Relaxed structures: NaO

Films of NaO with (11-20) faces were cut to different thicknesses. Each has the bulk's composition, and bare surfaces. The in-plane lattice was held at the bulk's, and all atoms relaxed.

NaO (P63/mmc), relaxed in HSE06:
{"group": "P6_3/mmc", "cell": {"a": 3.698, "c": 8.386}, "sites": [["Na", "2a", 0, 0, 0], ["Na", "2c", "1/3", "2/3", 0.25], ["O", "4f", "1/3", "2/3", 0.6597]]}

NaO (P63/mmc), relaxed in r2SCAN+D4:
{"group": "P6_3/mmc", "cell": {"a": 3.672, "c": 8.29}, "sites": [["Na", "2a", 0, 0, 0], ["Na", "2c", "1/3", "2/3", 0.25], ["O", "4f", "1/3", "2/3", 0.6565]]}

The (11-20) surface of NaO (P63/mmc), 3.7 Å film, relaxed in HSE06:
16
Lattice="8.386 0 0 0 6.4048 0 0 0 14.8499" pbc="T T F"
Na 6.29 0.585 6.287
Na 2.097 5.82 6.287
O 1.35 1.405 6.82
O 2.843 1.405 6.82
Na 0 3.202 6.766
Na 4.193 3.202 6.766
O 5.543 4.999 6.82
O 7.036 4.999 6.82
O 5.543 1.797 8.029
O 7.036 1.797 8.029
O 1.35 4.608 8.029
O 2.843 4.608 8.029
Na 0 0 8.084
Na 4.193 0 8.084
Na 2.097 2.618 8.563
Na 6.29 3.787 8.563

The (11-20) surface of NaO (P63/mmc), 3.7 Å film, relaxed in PBEsol:
16
Lattice="8.3512 0 0 0 6.4083 0 0 0 14.8499" pbc="T T F"
Na 6.263 0.586 6.275
Na 2.088 5.822 6.275
Na 0 3.204 6.742
Na 4.176 3.204 6.742
O 1.33 1.401 6.831
O 2.845 1.401 6.831
O 5.506 5.007 6.831
O 7.021 5.007 6.831
O 5.506 1.803 8.018
O 7.021 1.803 8.018
O 1.33 4.605 8.018
O 2.845 4.605 8.018
Na 0 0 8.108
Na 4.176 0 8.108
Na 2.088 2.618 8.575
Na 6.263 3.79 8.575

The (11-20) surface of NaO (P63/mmc), 3.7 Å film, relaxed in r2SCAN:
16
Lattice="8.3212 0 0 0 6.3737 0 0 0 14.8499" pbc="T T F"
Na 6.241 0.6 6.281
Na 2.08 5.774 6.281
Na 0 3.187 6.744
Na 4.161 3.187 6.744
O 1.319 1.385 6.822
O 2.842 1.385 6.822
O 5.48 4.989 6.822
O 7.002 4.989 6.822
O 5.48 1.802 8.028
O 7.002 1.802 8.028
O 1.319 4.572 8.028
O 2.842 4.572 8.028
Na 0 0 8.106
Na 4.161 0 8.106
Na 2.08 2.587 8.569
Na 6.241 3.786 8.569

The (11-20) surface of NaO (P63/mmc), 3.7 Å film, relaxed in r2SCAN+D4:
16
Lattice="8.29 0 0 0 6.3604 0 0 0 14.8499" pbc="T T F"
Na 6.218 0.606 6.281
Na 2.073 5.754 6.281
Na 0 3.18 6.739
Na 4.145 3.18 6.739
O 1.31 1.378 6.816
O 2.835 1.378 6.816
O 5.455 4.983 6.816
O 6.98 4.983 6.816
O 5.455 1.803 8.034
O 6.98 1.803 8.034
O 1.31 4.558 8.034
O 2.835 4.558 8.034
Na 0 0 8.111
Na 4.145 0 8.111
Na 2.073 2.574 8.569
Na 6.218 3.787 8.569

The (11-20) surface of NaO (P63/mmc), 5.5 Å film, relaxed in HSE06:
24
Lattice="8.386 0 0 0 6.4048 0 0 0 16.6998" pbc="T T F"
Na 6.29 0.674 6.43
Na 2.097 5.73 6.43
O 1.34 1.369 6.532
O 2.853 1.369 6.532
O 5.533 5.036 6.532
O 7.046 5.036 6.532
Na 0 3.202 6.67
Na 4.193 3.202 6.67
Na 0 0 8.35
Na 4.193 0 8.35
O 5.539 1.905 8.35
O 7.04 1.905 8.35
Na 2.097 2.332 8.35
Na 6.29 4.073 8.35
O 1.346 4.5 8.35
O 2.847 4.5 8.35
Na 0 3.202 10.029
Na 4.193 3.202 10.029
O 1.34 1.369 10.167
O 2.853 1.369 10.167
O 5.533 5.036 10.167
O 7.046 5.036 10.167
Na 6.29 0.674 10.27
Na 2.097 5.73 10.27

The (11-20) surface of NaO (P63/mmc), 5.5 Å film, relaxed in PBEsol:
24
Lattice="8.3512 0 0 0 6.4083 0 0 0 16.6998" pbc="T T F"
Na 6.263 0.69 6.428
Na 2.088 5.719 6.428
O 1.321 1.356 6.534
O 2.855 1.356 6.534
O 5.497 5.052 6.534
O 7.03 5.052 6.534
Na 0 3.204 6.668
Na 4.176 3.204 6.668
Na 0 0 8.35
Na 4.176 0 8.35
O 5.498 1.917 8.35
O 7.029 1.917 8.35
Na 2.088 2.324 8.35
Na 6.263 4.084 8.35
O 1.322 4.491 8.35
O 2.853 4.491 8.35
Na 0 3.204 10.032
Na 4.176 3.204 10.032
O 1.321 1.356 10.166
O 2.855 1.356 10.166
O 5.497 5.052 10.166
O 7.03 5.052 10.166
Na 6.263 0.69 10.271
Na 2.088 5.719 10.271

The (11-20) surface of NaO (P63/mmc), 5.5 Å film, relaxed in r2SCAN:
24
Lattice="8.3212 0 0 0 6.3737 0 0 0 16.6998" pbc="T T F"
Na 6.241 0.706 6.434
Na 2.08 5.668 6.434
O 1.308 1.333 6.548
O 2.853 1.333 6.548
O 5.468 5.04 6.548
O 7.013 5.04 6.548
Na 0 3.187 6.681
Na 4.161 3.187 6.681
Na 0 0 8.35
Na 4.161 0 8.35
O 5.473 1.919 8.35
O 7.009 1.919 8.35
Na 2.08 2.304 8.35
Na 6.241 4.07 8.35
O 1.312 4.454 8.35
O 2.848 4.454 8.35
Na 0 3.187 10.019
Na 4.161 3.187 10.019
O 1.308 1.333 10.151
O 2.853 1.333 10.151
O 5.468 5.04 10.151
O 7.013 5.04 10.151
Na 6.241 0.706 10.266
Na 2.08 5.668 10.266

The (11-20) surface of NaO (P63/mmc), 5.5 Å film, relaxed in r2SCAN+D4:
24
Lattice="8.29 0 0 0 6.3604 0 0 0 16.6998" pbc="T T F"
Na 6.218 0.711 6.431
Na 2.073 5.65 6.431
O 1.299 1.325 6.549
O 2.846 1.325 6.549
O 5.444 5.035 6.549
O 6.991 5.035 6.549
Na 0 3.18 6.68
Na 4.145 3.18 6.68
Na 0 0 8.35
Na 4.145 0 8.35
O 5.449 1.919 8.35
O 6.986 1.919 8.35
Na 2.073 2.294 8.35
Na 6.218 4.067 8.35
O 1.304 4.441 8.35
O 2.841 4.441 8.35
Na 0 3.18 10.019
Na 4.145 3.18 10.019
O 1.299 1.325 10.151
O 2.846 1.325 10.151
O 5.444 5.035 10.151
O 6.991 5.035 10.151
Na 6.218 0.711 10.269
Na 2.073 5.65 10.269

The (11-20) surface of NaO (P63/mmc), 7.4 Å film, relaxed in HSE06:
32
Lattice="8.386 0 0 0 6.4048 0 0 0 18.5497" pbc="T T F"
Na 6.29 0.687 6.282
Na 2.097 5.718 6.282
O 1.344 1.338 6.648
O 2.849 1.338 6.648
O 5.537 5.066 6.648
O 7.042 5.066 6.648
Na 0 3.202 6.727
Na 4.193 3.202 6.727
Na 0 0 8.111
Na 4.193 0 8.111
O 5.54 1.909 8.122
O 7.04 1.909 8.122
O 1.346 4.496 8.122
O 2.847 4.496 8.122
Na 2.097 2.333 8.517
Na 6.29 4.072 8.517
Na 6.29 0.869 10.033
Na 2.097 5.535 10.033
O 1.346 1.293 10.428
O 2.847 1.293 10.428
Na 0 3.202 10.438
Na 4.193 3.202 10.438
O 5.54 5.112 10.428
O 7.04 5.112 10.428
Na 0 0 11.822
Na 4.193 0 11.822
O 5.537 1.864 11.902
O 7.042 1.864 11.902
O 1.344 4.541 11.902
O 2.849 4.541 11.902
Na 2.097 2.515 12.267
Na 6.29 3.89 12.267

The (11-20) surface of NaO (P63/mmc), 7.4 Å film, relaxed in PBEsol:
32
Lattice="8.3512 0 0 0 6.4083 0 0 0 18.5497" pbc="T T F"
Na 6.263 0.694 6.285
Na 2.088 5.714 6.285
O 1.325 1.332 6.655
O 2.851 1.332 6.655
Na 0 3.204 6.711
Na 4.176 3.204 6.711
O 5.501 5.076 6.655
O 7.026 5.076 6.655
Na 0 0 8.144
Na 4.176 0 8.144
O 5.501 1.921 8.125
O 7.026 1.921 8.125
O 1.325 4.487 8.125
O 2.85 4.487 8.125
Na 2.088 2.328 8.52
Na 6.263 4.08 8.52
Na 6.263 0.876 10.03
Na 2.088 5.532 10.03
O 1.325 1.283 10.425
O 2.85 1.283 10.425
Na 0 3.204 10.406
Na 4.176 3.204 10.406
O 5.501 5.125 10.425
O 7.026 5.125 10.425
Na 0 0 11.839
Na 4.176 0 11.839
O 5.501 1.872 11.895
O 7.026 1.872 11.895
O 1.325 4.536 11.895
O 2.851 4.536 11.895
Na 2.088 2.51 12.264
Na 6.263 3.898 12.264

The (11-20) surface of NaO (P63/mmc), 7.4 Å film, relaxed in r2SCAN:
32
Lattice="8.3212 0 0 0 6.3737 0 0 0 18.5497" pbc="T T F"
Na 6.241 0.709 6.315
Na 2.08 5.665 6.315
O 1.312 1.313 6.667
O 2.848 1.313 6.667
Na 0 3.187 6.719
Na 4.161 3.187 6.719
O 5.473 5.061 6.667
O 7.009 5.061 6.667
Na 0 0 8.184
Na 4.161 0 8.184
O 5.474 1.927 8.152
O 7.007 1.927 8.152
O 1.314 4.447 8.152
O 2.847 4.447 8.152
Na 2.08 2.305 8.515
Na 6.241 4.069 8.515
Na 6.241 0.882 10.035
Na 2.08 5.492 10.035
O 1.314 1.26 10.398
O 2.847 1.26 10.398
Na 0 3.187 10.366
Na 4.161 3.187 10.366
O 5.474 5.114 10.398
O 7.007 5.114 10.398
Na 0 0 11.831
Na 4.161 0 11.831
O 5.473 1.874 11.882
O 7.009 1.874 11.882
O 1.312 4.499 11.882
O 2.848 4.499 11.882
Na 2.08 2.478 12.235
Na 6.241 3.896 12.235

The (11-20) surface of NaO (P63/mmc), 7.4 Å film, relaxed in r2SCAN+D4:
32
Lattice="8.29 0 0 0 6.3604 0 0 0 18.5497" pbc="T T F"
Na 6.218 0.714 6.32
Na 2.073 5.647 6.32
O 1.303 1.306 6.667
O 2.842 1.306 6.667
Na 0 3.18 6.716
Na 4.145 3.18 6.716
O 5.448 5.055 6.667
O 6.987 5.055 6.667
Na 0 0 8.197
Na 4.145 0 8.197
O 5.45 1.929 8.159
O 6.985 1.929 8.159
O 1.305 4.431 8.159
O 2.84 4.431 8.159
Na 2.073 2.294 8.513
Na 6.218 4.066 8.513
Na 6.218 0.886 10.037
Na 2.073 5.474 10.037
O 1.305 1.251 10.39
O 2.84 1.251 10.39
Na 0 3.18 10.353
Na 4.145 3.18 10.353
O 5.45 5.109 10.39
O 6.985 5.109 10.39
Na 0 0 11.833
Na 4.145 0 11.833
O 5.448 1.875 11.882
O 6.987 1.875 11.882
O 1.303 4.486 11.882
O 2.842 4.486 11.882
Na 2.073 2.467 12.229
Na 6.218 3.894 12.229

The (11-20) surface of NaO (P63/mmc), 9.2 Å film, relaxed in HSE06:
40
Lattice="8.386 0 0 0 6.4048 0 0 0 20.3996" pbc="T T F"
Na 6.29 0.715 6.382
Na 2.097 5.69 6.382
O 1.34 1.326 6.564
O 2.853 1.326 6.564
O 5.533 5.079 6.564
O 7.046 5.079 6.564
Na 0 3.202 6.687
Na 4.193 3.202 6.687
Na 0 0 8.28
Na 4.193 0 8.28
O 5.537 1.979 8.255
O 7.042 1.979 8.255
O 1.344 4.425 8.255
O 2.849 4.425 8.255
Na 2.097 2.266 8.396
Na 6.29 4.139 8.396
Na 6.29 0.966 10.2
O 1.338 1.172 10.2
O 2.855 1.172 10.2
Na 0 3.202 10.2
Na 4.193 3.202 10.2
O 5.531 5.233 10.2
O 7.048 5.233 10.2
Na 2.097 5.439 10.2
Na 2.097 2.266 12.004
Na 6.29 4.139 12.004
Na 0 0 12.119
Na 4.193 0 12.119
O 5.537 1.979 12.145
O 7.042 1.979 12.145
O 1.344 4.425 12.145
O 2.849 4.425 12.145
Na 0 3.202 13.712
Na 4.193 3.202 13.712
O 1.34 1.326 13.835
O 2.853 1.326 13.835
O 5.533 5.079 13.835
O 7.046 5.079 13.835
Na 6.29 0.715 14.018
Na 2.097 5.69 14.018

The (11-20) surface of NaO (P63/mmc), 9.2 Å film, relaxed in PBEsol:
40
Lattice="8.3512 0 0 0 6.4083 0 0 0 20.3996" pbc="T T F"
Na 6.263 0.724 6.383
Na 2.088 5.684 6.383
O 1.321 1.319 6.569
O 2.855 1.319 6.569
O 5.497 5.089 6.569
O 7.03 5.089 6.569
Na 0 3.204 6.678
Na 4.176 3.204 6.678
Na 0 0 8.291
Na 4.176 0 8.291
O 5.497 1.986 8.255
O 7.029 1.986 8.255
O 1.322 4.422 8.255
O 2.854 4.422 8.255
Na 2.088 2.263 8.401
Na 6.263 4.146 8.401
Na 6.263 0.976 10.2
O 1.317 1.161 10.2
O 2.859 1.161 10.2
Na 0 3.204 10.2
Na 4.176 3.204 10.2
O 5.492 5.248 10.2
O 7.035 5.248 10.2
Na 2.088 5.432 10.2
Na 2.088 2.263 11.999
Na 6.263 4.146 11.999
Na 0 0 12.109
Na 4.176 0 12.109
O 5.497 1.986 12.145
O 7.029 1.986 12.145
O 1.322 4.422 12.145
O 2.854 4.422 12.145
Na 0 3.204 13.721
Na 4.176 3.204 13.721
O 1.321 1.319 13.831
O 2.855 1.319 13.831
O 5.497 5.089 13.831
O 7.03 5.089 13.831
Na 6.263 0.724 14.017
Na 2.088 5.684 14.017

The (11-20) surface of NaO (P63/mmc), 9.2 Å film, relaxed in r2SCAN:
40
Lattice="8.3212 0 0 0 6.3737 0 0 0 20.3996" pbc="T T F"
Na 6.241 0.737 6.403
Na 2.08 5.637 6.403
O 1.308 1.3 6.593
O 2.853 1.3 6.593
O 5.469 5.074 6.593
O 7.013 5.074 6.593
Na 0 3.187 6.697
Na 4.161 3.187 6.697
Na 0 0 8.304
Na 4.161 0 8.304
O 5.472 1.986 8.273
O 7.01 1.986 8.273
O 1.311 4.388 8.273
O 2.85 4.388 8.273
Na 2.08 2.244 8.413
Na 6.241 4.13 8.413
Na 6.241 0.979 10.2
O 1.304 1.144 10.2
O 2.856 1.144 10.2
Na 0 3.187 10.2
Na 4.161 3.187 10.2
O 5.465 5.23 10.2
O 7.017 5.23 10.2
Na 2.08 5.395 10.2
Na 2.08 2.244 11.987
Na 6.241 4.13 11.987
Na 0 0 12.096
Na 4.161 0 12.096
O 5.472 1.986 12.127
O 7.01 1.986 12.127
O 1.311 4.388 12.127
O 2.85 4.388 12.127
Na 0 3.187 13.703
Na 4.161 3.187 13.703
O 1.308 1.3 13.807
O 2.853 1.3 13.807
O 5.469 5.074 13.807
O 7.013 5.074 13.807
Na 6.241 0.737 13.996
Na 2.08 5.637 13.996

The (11-20) surface of NaO (P63/mmc), 9.2 Å film, relaxed in r2SCAN+D4:
40
Lattice="8.29 0 0 0 6.3604 0 0 0 20.3996" pbc="T T F"
Na 6.218 0.741 6.406
Na 2.073 5.62 6.406
O 1.299 1.293 6.597
O 2.846 1.293 6.597
O 5.444 5.067 6.597
O 6.991 5.067 6.597
Na 0 3.18 6.698
Na 4.145 3.18 6.698
Na 0 0 8.309
Na 4.145 0 8.309
O 5.447 1.985 8.277
O 6.988 1.985 8.277
O 1.302 4.376 8.277
O 2.843 4.376 8.277
Na 2.073 2.236 8.416
Na 6.218 4.125 8.416
Na 6.218 0.98 10.2
O 1.296 1.138 10.2
O 2.849 1.138 10.2
Na 0 3.18 10.2
Na 4.145 3.18 10.2
O 5.441 5.222 10.2
O 6.994 5.222 10.2
Na 2.073 5.381 10.2
Na 2.073 2.236 11.984
Na 6.218 4.125 11.984
Na 0 0 12.091
Na 4.145 0 12.091
O 5.447 1.985 12.122
O 6.988 1.985 12.122
O 1.302 4.376 12.122
O 2.843 4.376 12.122
Na 0 3.18 13.701
Na 4.145 3.18 13.701
O 1.299 1.293 13.802
O 2.846 1.293 13.802
O 5.444 5.067 13.802
O 6.991 5.067 13.802
Na 6.218 0.741 13.994
Na 2.073 5.62 13.994
